Trigonal Cd4Hg2Se5S from first principles

Cd4Hg2Se5S was derived from Cd2HgS3 (P3m1; itself made from CdS by substitution) by replacing 83.3% of the S by Se in an ordered pattern.

How was it computed?
We optimised the atoms and lattice with plane-wave PBEsol, keeping the symmetry. We then ran the hybrid PBEsol0 on the result. For comparison we relaxed it with the machine-learned potential PET-OMat-S.

Computing times, on virtual CPUs of a shared Intel Xeon (Granite Rapids) server
Method | k-points | One run
PBEsol | 7×7×1 | 2.3 min on 1 CPU
PBEsol0 | 4×4×1 | 3.8 min on 2 CPUs
PET-OMat-S | n/a | 1 s on 1 CPU
One run is the wall time to compute the 12-atom cell from scratch, at fixed geometry with those k-points, plus any analysis of its bands, orbitals and charges, which differs between methods.

Spin-orbit coupling is left out of the properties listed below, though the crystal holds Hg. The formation energy's elemental references include the S8 molecule.

Where are the atoms?
data_Cd4Hg2Se5S
_symmetry_space_group_name_H-M 'P3m1'
_symmetry_Int_Tables_number 156
_cell_length_a 4.282
_cell_length_b 4.282
_cell_length_c 20.984
_cell_angle_alpha 90
_cell_angle_beta 90
_cell_angle_gamma 120
loop_
_atom_site_label
_atom_site_fract_x
_atom_site_fract_y
_atom_site_fract_z
Se1 0 0 0.1292
S1 0.3333 0.6667 0.2922
Se2 0.6667 0.3333 0.4521
Se3 0 0 0.6222
Se4 0.3333 0.6667 0.7931
Se5 0.6667 0.3333 0.9611
Cd1 0 0 0.0037
Cd2 0.3333 0.6667 0.1718
Cd3 0.6667 0.3333 0.326
Cd4 0.6667 0.3333 0.8356
Hg1 0 0 0.4961
Hg2 0.3333 0.6667 0.6669

What is known of its stability?
At 0 K, PBEsol finds no imaginary vibration at the zone centre.

What does the calculation predict?
Property | Method and value
Band gap (eV) | PBEsol gives 0.00, PBEsol0 gives 1.17
Formation energy (eV/atom) | PBEsol gives −0.454, PET-OMat-S gives −0.478
Volume per atom (Å³) | PBEsol gives 27.77, PET-OMat-S gives 29.55
Bulk modulus (GPa) | PBEsol gives 53, PET-OMat-S gives 44

It has no band gap in PBEsol.